Relaxed structures: Pb5SnS2Te4

Biaxial strain was applied to Pb5SnS2Te4 in the (100) plane. Positive strain is tensile. Indices refer to the conventional cell of the ordered crystal (Pm). The atoms and the rest of the lattice relaxed, so that the only stress is the imposed one.

Pb5SnS2Te4 (Pm), relaxed in PBEsol:
{"group": "Pm", "cell": {"a": 7.615, "b": 4.415, "c": 10.814, "beta": 90.29}, "sites": [["Pb", "1a", 0.3153, 0, 0.8427], ["Pb", "1a", 0.6952, 0, 0.1735], ["Pb", "1a", 0.9839, 0, 0.4841], ["Pb", "1b", 0.5119, 0.5, 0.4908], ["Pb", "1b", 0.8469, 0.5, 0.8522], ["S", "1a", 0.0041, 0, 0.0086], ["S", "1b", 0.8444, 0.5, 0.3248], ["Sn", "1b", 0.1355, 0.5, 0.1609], ["Te", "1a", 0.3289, 0, 0.3194], ["Te", "1a", 0.6672, 0, 0.6801], ["Te", "1b", 0.1683, 0.5, 0.6525], ["Te", "1b", 0.4984, 0.5, 0.0103]]}

Pb5SnS2Te4 (Pm), relaxed in r2SCAN+rVV10:
{"group": "Pm", "cell": {"a": 7.666, "b": 4.452, "c": 10.953, "beta": 90.36}, "sites": [["Pb", "1a", 0.3132, 0, 0.8478], ["Pb", "1a", 0.6955, 0, 0.1749], ["Pb", "1a", 0.9853, 0, 0.4878], ["Pb", "1b", 0.5098, 0.5, 0.5002], ["Pb", "1b", 0.8494, 0.5, 0.8579], ["S", "1a", 0.9987, 0, 0.9997], ["S", "1b", 0.8486, 0.5, 0.3174], ["Sn", "1b", 0.1381, 0.5, 0.1698], ["Te", "1a", 0.3278, 0, 0.3156], ["Te", "1a", 0.6659, 0, 0.6743], ["Te", "1b", 0.1671, 0.5, 0.6495], ["Te", "1b", 0.5006, 0.5, 0.0051]]}

Pb5SnS2Te4 (Pm), -1.2% biaxial strain in the (100) plane, relaxed in r2SCAN:
{"group": "Pm", "cell": {"a": 7.828, "b": 4.424, "c": 11.001, "beta": 90.2}, "sites": [["Pb", "1a", 0.3058, 0, 0.8521], ["Pb", "1a", 0.6858, 0, 0.1766], ["Pb", "1a", 0.9839, 0, 0.4879], ["Pb", "1b", 0.4956, 0.5, 0.4941], ["Pb", "1b", 0.8364, 0.5, 0.8486], ["S", "1a", 0.0128, 0, 0.0092], ["S", "1b", 0.8586, 0.5, 0.3162], ["Sn", "1b", 0.1261, 0.5, 0.1623], ["Te", "1a", 0.3371, 0, 0.3197], ["Te", "1a", 0.6765, 0, 0.6758], ["Te", "1b", 0.1731, 0.5, 0.6524], ["Te", "1b", 0.5083, 0.5, 0.0051]]}

Pb5SnS2Te4 (Pm), -1.2% biaxial strain in the (100) plane, relaxed in PBEsol:
{"group": "Pm", "cell": {"a": 7.71, "b": 4.36, "c": 10.684, "beta": 90.38}, "sites": [["Pb", "1a", 0.3159, 0, 0.1574], ["Pb", "1a", 0.6942, 0, 0.8266], ["Pb", "1a", 0.9835, 0, 0.5161], ["Pb", "1b", 0.5115, 0.5, 0.5111], ["Pb", "1b", 0.8468, 0.5, 0.1489], ["S", "1a", 0.0039, 0, 0.9906], ["S", "1b", 0.8455, 0.5, 0.6739], ["Sn", "1b", 0.1354, 0.5, 0.8404], ["Te", "1a", 0.3278, 0, 0.6805], ["Te", "1a", 0.6665, 0, 0.32], ["Te", "1b", 0.1696, 0.5, 0.3462], ["Te", "1b", 0.4995, 0.5, 0.9885]]}

Pb5SnS2Te4 (Pm), -1.2% biaxial strain in the (100) plane, relaxed in r2SCAN+rVV10:
{"group": "Pm", "cell": {"a": 7.758, "b": 4.398, "c": 10.823, "beta": 90.18}, "sites": [["Pb", "1a", 0.3127, 0, 0.1547], ["Pb", "1a", 0.6898, 0, 0.8262], ["Pb", "1a", 0.9832, 0, 0.5153], ["Pb", "1b", 0.5037, 0.5, 0.5081], ["Pb", "1b", 0.8423, 0.5, 0.1492], ["S", "1a", 0.0072, 0, 0.9905], ["S", "1b", 0.8528, 0.5, 0.6781], ["Sn", "1b", 0.1306, 0.5, 0.8384], ["Te", "1a", 0.3315, 0, 0.6802], ["Te", "1a", 0.6704, 0, 0.3214], ["Te", "1b", 0.1716, 0.5, 0.3466], ["Te", "1b", 0.5041, 0.5, 0.9913]]}

Pb5SnS2Te4 (Pm), -2.4% biaxial strain in the (100) plane, relaxed in r2SCAN:
{"group": "Pm", "cell": {"a": 7.96, "b": 4.37, "c": 10.868, "beta": 90.57}, "sites": [["Pb", "1a", 0.3039, 0, 0.1503], ["Pb", "1a", 0.6796, 0, 0.8249], ["Pb", "1a", 0.9808, 0, 0.5156], ["Pb", "1b", 0.4928, 0.5, 0.5071], ["Pb", "1b", 0.8358, 0.5, 0.1534], ["S", "1a", 0.0159, 0, 0.9886], ["S", "1b", 0.8623, 0.5, 0.68], ["Sn", "1b", 0.1243, 0.5, 0.8397], ["Te", "1a", 0.3382, 0, 0.6788], ["Te", "1a", 0.679, 0, 0.3238], ["Te", "1b", 0.1751, 0.5, 0.3442], ["Te", "1b", 0.5122, 0.5, 0.9934]]}

Pb5SnS2Te4 (Pm), -2.4% biaxial strain in the (100) plane, relaxed in PBEsol:
{"group": "Pm", "cell": {"a": 7.813, "b": 4.307, "c": 10.555, "beta": 91.07}, "sites": [["Pb", "1a", 0.3163, 0, 0.1565], ["Pb", "1a", 0.6935, 0, 0.8263], ["Pb", "1a", 0.9833, 0, 0.5156], ["Pb", "1b", 0.5111, 0.5, 0.5112], ["Pb", "1b", 0.8475, 0.5, 0.1487], ["S", "1a", 0.002, 0, 0.9914], ["S", "1b", 0.8474, 0.5, 0.6741], ["Sn", "1b", 0.1359, 0.5, 0.8399], ["Te", "1a", 0.3261, 0, 0.6812], ["Te", "1a", 0.6651, 0, 0.321], ["Te", "1b", 0.1706, 0.5, 0.3457], ["Te", "1b", 0.5012, 0.5, 0.9884]]}

Pb5SnS2Te4 (Pm), -2.4% biaxial strain in the (100) plane, relaxed in r2SCAN+rVV10:
{"group": "Pm", "cell": {"a": 7.872, "b": 4.344, "c": 10.692, "beta": 90.89}, "sites": [["Pb", "1a", 0.3116, 0, 0.1549], ["Pb", "1a", 0.6858, 0, 0.8263], ["Pb", "1a", 0.9816, 0, 0.5162], ["Pb", "1b", 0.5012, 0.5, 0.5099], ["Pb", "1b", 0.841, 0.5, 0.1509], ["S", "1a", 0.0089, 0, 0.989], ["S", "1b", 0.8564, 0.5, 0.6765], ["Sn", "1b", 0.1285, 0.5, 0.84], ["Te", "1a", 0.3318, 0, 0.6796], ["Te", "1a", 0.6716, 0, 0.3215], ["Te", "1b", 0.1741, 0.5, 0.3446], ["Te", "1b", 0.5075, 0.5, 0.9905]]}

Pb5SnS2Te4 (Pm), -3.6% biaxial strain in the (100) plane, relaxed in r2SCAN:
{"group": "Pm", "cell": {"a": 8.108, "b": 4.317, "c": 10.735, "beta": 91.35}, "sites": [["Pb", "1a", 0.3021, 0, 0.1507], ["Pb", "1a", 0.6743, 0, 0.8253], ["Pb", "1a", 0.9796, 0, 0.5182], ["Pb", "1b", 0.4898, 0.5, 0.507], ["Pb", "1b", 0.8354, 0.5, 0.1548], ["S", "1a", 0.0162, 0, 0.9877], ["S", "1b", 0.8667, 0.5, 0.6782], ["Sn", "1b", 0.1229, 0.5, 0.8405], ["Te", "1a", 0.3378, 0, 0.6782], ["Te", "1a", 0.6811, 0, 0.3251], ["Te", "1b", 0.1775, 0.5, 0.3412], ["Te", "1b", 0.5167, 0.5, 0.9933]]}

Pb5SnS2Te4 (Pm), -3.6% biaxial strain in the (100) plane, relaxed in PBEsol:
{"group": "Pm", "cell": {"a": 7.923, "b": 4.254, "c": 10.426, "beta": 91.76}, "sites": [["Pb", "1a", 0.316, 0, 0.1554], ["Pb", "1a", 0.6923, 0, 0.8258], ["Pb", "1a", 0.9829, 0, 0.5153], ["Pb", "1b", 0.5099, 0.5, 0.5111], ["Pb", "1b", 0.8479, 0.5, 0.1484], ["S", "1a", 0.9993, 0, 0.9924], ["S", "1b", 0.8515, 0.5, 0.6744], ["Sn", "1b", 0.1358, 0.5, 0.8394], ["Te", "1a", 0.3237, 0, 0.6821], ["Te", "1a", 0.6634, 0, 0.3222], ["Te", "1b", 0.1728, 0.5, 0.345], ["Te", "1b", 0.5046, 0.5, 0.9885]]}

Pb5SnS2Te4 (Pm), -3.6% biaxial strain in the (100) plane, relaxed in r2SCAN+rVV10:
{"group": "Pm", "cell": {"a": 8.001, "b": 4.291, "c": 10.562, "beta": 91.58}, "sites": [["Pb", "1a", 0.3107, 0, 0.1534], ["Pb", "1a", 0.6829, 0, 0.8253], ["Pb", "1a", 0.9815, 0, 0.5162], ["Pb", "1b", 0.4983, 0.5, 0.5105], ["Pb", "1b", 0.8408, 0.5, 0.1521], ["S", "1a", 0.0064, 0, 0.9893], ["S", "1b", 0.8619, 0.5, 0.676], ["Sn", "1b", 0.127, 0.5, 0.8407], ["Te", "1a", 0.3297, 0, 0.6804], ["Te", "1a", 0.6709, 0, 0.3231], ["Te", "1b", 0.1772, 0.5, 0.3426], ["Te", "1b", 0.5128, 0.5, 0.9904]]}

Pb5SnS2Te4 (Pm), -3.6% biaxial strain in the (100) plane, other dimensions held, relaxed in r2SCAN:
{"group": "Pm", "cell": {"a": 7.716, "b": 4.317, "c": 10.734, "beta": 90.5}, "sites": [["Pb", "1a", 0.3142, 0, 0.844], ["Pb", "1a", 0.691, 0, 0.1749], ["Pb", "1a", 0.982, 0, 0.4845], ["Pb", "1b", 0.5065, 0.5, 0.4921], ["Pb", "1b", 0.8456, 0.5, 0.8524], ["S", "1a", 0.0044, 0, 0.0096], ["S", "1b", 0.8519, 0.5, 0.3217], ["Sn", "1b", 0.1342, 0.5, 0.1607], ["Te", "1a", 0.3285, 0, 0.3196], ["Te", "1a", 0.6677, 0, 0.6794], ["Te", "1b", 0.1711, 0.5, 0.6524], ["Te", "1b", 0.5029, 0.5, 0.0087]]}

Pb5SnS2Te4 (Pm), -3.6% biaxial strain in the (100) plane, other dimensions held, relaxed in PBEsol:
{"group": "Pm", "cell": {"a": 7.617, "b": 4.254, "c": 10.424, "beta": 90.25}, "sites": [["Pb", "1a", 0.313, 0, 0.8428], ["Pb", "1a", 0.6932, 0, 0.1741], ["Pb", "1a", 0.9802, 0, 0.4848], ["Pb", "1b", 0.5178, 0.5, 0.4873], ["Pb", "1b", 0.8515, 0.5, 0.8514], ["S", "1a", 0.0026, 0, 0.0097], ["S", "1b", 0.8448, 0.5, 0.3259], ["Sn", "1b", 0.1388, 0.5, 0.1589], ["Te", "1a", 0.3254, 0, 0.32], ["Te", "1a", 0.6634, 0, 0.6819], ["Te", "1b", 0.1706, 0.5, 0.6519], ["Te", "1b", 0.4986, 0.5, 0.0113]]}

Pb5SnS2Te4 (Pm), -3.6% biaxial strain in the (100) plane, other dimensions held, relaxed in r2SCAN+rVV10:
{"group": "Pm", "cell": {"a": 7.666, "b": 4.291, "c": 10.56, "beta": 90.33}, "sites": [["Pb", "1a", 0.3136, 0, 0.8429], ["Pb", "1a", 0.6917, 0, 0.174], ["Pb", "1a", 0.9811, 0, 0.4845], ["Pb", "1b", 0.5138, 0.5, 0.4893], ["Pb", "1b", 0.8493, 0.5, 0.8518], ["S", "1a", 0.0034, 0, 0.0097], ["S", "1b", 0.8471, 0.5, 0.3245], ["Sn", "1b", 0.1374, 0.5, 0.16], ["Te", "1a", 0.3266, 0, 0.3202], ["Te", "1a", 0.6656, 0, 0.6807], ["Te", "1b", 0.1704, 0.5, 0.6524], ["Te", "1b", 0.5001, 0.5, 0.0101]]}
